Trigonal IrCo4NiGa2 from first principles

This crystal was built from RuCo4NiAl2 (R-3m; itself made from Co2NiAl by substitution) by replacing Al by Ga, then replacing Ru by Ir.

Structure relaxed by r2SCAN in the program VASP. Also run on that structure: OFR2 (VASP). Relaxed separately: PBEsol (VASP) and the machine-learned potential SevenNet-l3i5.

Computing times, on virtual CPUs of a shared AMD EPYC server
Method | k-points | One run
r2SCAN (VASP) | 11×11×11 | not given
PBEsol (VASP) | 11×11×11 | not given
OFR2 (VASP) | 11×11×11 | not given
SevenNet-l3i5 | n/a | 1.2 s on 1 CPU
PBEsol+DMFT (w2dynamics) | 10×10×10 | 25 min on 8 CPUs
One run is the wall time to compute the 8-atom cell from scratch, at fixed geometry with those k-points, plus any analysis of its bands, orbitals and charges, which differs between methods. DMFT's k-points and times are for primitive cells, which can have fewer atoms, and one run covers its bands and all the iterations of its loop.

A machine-learned potential finds that this structure, once disturbed, distorts and gains at least 56 meV per atom. r2SCAN tends to overstate a metal's moments. OFR2 is an orbital-free form of r2SCAN, made for metals, which takes the density's Laplacian in place of the kinetic energy density. The density of states is a broadened average over interpolated bands, and can be 20% or more from the value at the Fermi level itself. The spins were started parallel, and another order may lie lower.

The crystal is trigonal (R-3m). Its primitive cell in extended XYZ format, in Å:
8
Lattice="2.0383 3.5305 0 -2.0383 3.5305 0 0 -2.3537 6.6683" pbc="T T T"
Ga 0 0 4.965
Ga 0 4.707 1.703
Co 0 2.354 5.788
Co 0 2.354 0.88
Co 0 0 2.531
Co 0 4.707 4.137
Ni 0 2.354 3.334
Ir 0 0 0

Property | Method and value
Formation energy (eV/atom) | r2SCAN gives −0.095, PBEsol gives −0.071, SevenNet-l3i5 gives −0.083
Spin moment per atom (μB) | r2SCAN gives 0.99, PBEsol gives 0.78, OFR2 gives 0.87
Volume per atom (Å³) | r2SCAN gives 12.00, PBEsol gives 11.65, SevenNet-l3i5 gives 12.01
Bulk modulus (GPa) | SevenNet-l3i5 gives 210
Density of states at E_F (states/eV per atom) | r2SCAN gives 0.50, PBEsol gives 1.10, OFR2 gives 0.83

It has no band gap in r2SCAN. Dynamical mean-field theory (PBEsol+DMFT in w2dynamics; U = 7.3 eV and J = 0.88 eV on Co d; U = 8.5 eV and J = 0.93 eV on Ni d) describes the paramagnet at 600 K. Such results depend on U and J. The paramagnet is a metal whose quasiparticles are damped, so its mass enhancement is rough. It has a mass enhancement of 2.4 and unscreened d moments of up to 0.9 μB.

At 0 K, SevenNet-l3i5 finds it unstable, with imaginary vibration in a supercell of 32 atoms (down to 42i cm⁻¹).